Relaxed structures: Nb2CO

Films of Nb2CO with (10-10) faces were cut to different thicknesses. Each has the bulk's composition, and bare surfaces. Indices refer to the conventional cell of the ordered crystal (R-3m). On the cubic axes of the simpler crystal in which C and O aren't told apart, (10-10) is of the type {211}. The in-plane lattice was held at the bulk's, and all atoms relaxed.

Nb2CO (R-3m), relaxed in PBE (Quantum ESPRESSO):
{"group": "R-3m", "cell": {"a": 3.182, "c": 15.835}, "sites": [["C", "3a", 0, 0, 0], ["Nb", "6c", 0, 0, 0.2628], ["O", "3b", 0, 0, 0.5]]}

The (10-10) surface of Nb2CO (R-3m), 3.7 Å film, relaxed in PBE (Quantum ESPRESSO):
16
Lattice="3.1821 0 0 0 15.8353 0 0 0 15.7558" pbc="T T F"
O 0 2.783 6.154
Nb 1.591 1.245 6.352
O 1.591 13.415 6.832
Nb 1.591 4.216 7.214
C 1.591 6.364 7.225
Nb 1.591 8.785 7.451
C 0 10.356 7.455
Nb 0 14.642 7.781
Nb 1.591 11.75 7.975
C 1.591 0.201 8.301
Nb 0 1.772 8.305
C 0 4.193 8.531
Nb 0 6.341 8.542
O 0 12.977 8.924
Nb 0 9.311 9.404
O 1.591 7.774 9.602

The (10-10) surface of Nb2CO (R-3m), 4.6 Å film, relaxed in PBE (Quantum ESPRESSO):
20
Lattice="3.1821 0 0 0 15.8353 0 0 0 16.6744" pbc="T T F"
O 1.591 13.401 6.702
C 1.591 5.187 6.776
Nb 1.591 9.178 6.785
Nb 1.591 1.343 6.904
C 0 10.523 7.227
Nb 0 14.642 7.28
Nb 0 6.261 7.363
O 0 2.642 7.661
Nb 1.591 11.738 8.069
C 1.591 0 8.337
O 1.591 7.918 8.337
Nb 1.591 4.097 8.605
O 0 13.193 9.014
Nb 0 9.575 9.311
Nb 0 1.193 9.394
C 0 5.312 9.448
Nb 1.591 14.492 9.77
Nb 1.591 6.657 9.889
C 1.591 10.648 9.899
O 1.591 2.435 9.973

The (10-10) surface of Nb2CO (R-3m), 5.5 Å film, relaxed in PBE (Quantum ESPRESSO):
24
Lattice="3.1821 0 0 0 15.8353 0 0 0 17.593" pbc="T T F"
C 1.591 5.877 5.793
Nb 0 6.727 6.688
Nb 1.591 9.64 6.707
O 0 2.695 6.758
Nb 1.591 4.302 7.143
C 0 10.837 7.336
O 1.591 13.68 7.428
Nb 1.591 1.535 7.767
O 1.591 8.043 7.971
Nb 0 14.867 8.182
C 0 5.22 8.255
Nb 1.591 11.848 8.418
Nb 0 9.265 9.175
C 1.591 0.059 9.338
Nb 1.591 6.246 9.411
O 0 13.07 9.622
Nb 0 3.743 9.826
O 0 7.433 10.165
C 1.591 10.276 10.257
Nb 0 0.976 10.45
O 1.591 2.584 10.835
Nb 0 11.474 10.886
Nb 1.591 14.387 10.905
C 0 15.237 11.8
